Orthorhombic PtCu2Al6 from first principles

The starting structure is that of Al2Cu (P4/mmm), with 1/3 of the Cu replaced by Pt in one ordered arrangement.

Structure relaxed by PBEsol in the program VASP. Relaxed separately: the machine-learned potential MACE-MPA-0.

Computing times, on virtual CPUs of a shared server
Method | k-points | One run
PBEsol (VASP) | 11×8×3 | 2.7 min on 2 CPUs
MACE-MPA-0 | n/a | under 1 s on 1 CPU
One run is the wall time to compute the 9-atom cell from scratch, at fixed geometry with those k-points, plus any analysis of its bands, orbitals and charges, which differs between methods.

A machine-learned potential finds that this structure, once disturbed, distorts and gains at least 42 meV per atom. The density of states is a broadened average over interpolated bands, and can be 20% or more from the value at the Fermi level itself.

Property | Method and value
Formation energy (eV/atom) | PBEsol gives −0.219, MACE-MPA-0 gives −0.217
Volume per atom (Å³) | PBEsol gives 16.45, MACE-MPA-0 gives 17.04
Bulk modulus (GPa) | MACE-MPA-0 gives 101
Density of states at E_F (states/eV per atom) | PBEsol gives 0.31

It has no band gap in PBEsol.

At 0 K, MACE-MPA-0 finds a vibration that is very soft or unstable.

The crystal is orthorhombic (Pmmm). Its primitive cell in extended XYZ format, in Å:
9
Lattice="2.8665 0 0 0 4.1435 0 0 0 12.4618" pbc="T T T"
Al 1.433 2.072 10.352
Al 1.433 0 0
Al 1.433 2.072 2.109
Al 1.433 0 4.077
Al 1.433 2.072 6.231
Al 1.433 0 8.385
Cu 0 0 10.434
Cu 0 0 2.028
Pt 0 0 6.231